Relaxed structures: Au6Cu

One point defect at a time was put into Au6Cu: Cu vacancy; Au-on-Cu antisite; Au interstitial. The perfect cell has 28 atoms. Its lattice was held, and the atoms relaxed.

A neutral Cu vacancy in Au6Cu (R-3m), 28-atom cell, relaxed in PBE:
{"group": "R-3m", "cell": {"a": 5.811, "c": 49.498}, "sites": [["Au", "6c", 0, 0, 0.1418], ["Au", "6c", 0, 0, 0.2914], ["Au", "6c", 0, 0, 0.4263], ["Au", "18h", 0.0002, 0.5001, 0.5747], ["Au", "18h", 0.0006, 0.5003, 0.8581], ["Au", "18h", 0.0028, 0.5014, 0.7085], ["Cu", "9e", 0, 0.5, 0]]}

A neutral Au-on-Cu antisite in Au6Cu (R-3m), 28-atom cell, relaxed in PBE:
{"group": "R-3m", "cell": {"a": 5.811, "c": 49.498}, "sites": [["Au", "3a", 0, 0, 0], ["Au", "6c", 0, 0, 0.1422], ["Au", "6c", 0, 0, 0.2909], ["Au", "6c", 0, 0, 0.427], ["Au", "18h", 0.0003, 0.5002, 0.8577], ["Au", "18h", 0.001, 0.5005, 0.4265], ["Au", "18h", 0.0055, 0.5027, 0.2888], ["Cu", "9e", 0, 0.5, 0]]}

A neutral Au interstitial in Au6Cu (R-3m), 28-atom cell, relaxed in PBE:
{"group": "C2", "cell": {"a": 10.064, "b": 5.811, "c": 16.837, "beta": 101.49}, "sites": [["Au", "2a", 0, 0.184, 0], ["Au", "4c", 0.1196, 0.7138, 0.8798], ["Au", "4c", 0.1197, 0.9702, 0.7278], ["Au", "4c", 0.1204, 0.4767, 0.7267], ["Au", "4c", 0.1219, 0.2243, 0.5824], ["Au", "4c", 0.1225, 0.7264, 0.5825], ["Au", "4c", 0.1268, 0.4638, 0.1503], ["Au", "4c", 0.1275, 0.4783, 0.4405], ["Au", "4c", 0.1276, 0.996, 0.1617], ["Au", "4c", 0.128, 0.974, 0.439], ["Au", "4c", 0.1295, 0.233, 0.3005], ["Au", "4c", 0.1325, 0.7222, 0.296], ["Au", "4c", 0.1381, 0.2196, 0.8729], ["Cu", "4c", 0.1032, 0.7652, 0.0389], ["Cu", "4c", 0.2203, 0.4445, 0.0085]]}
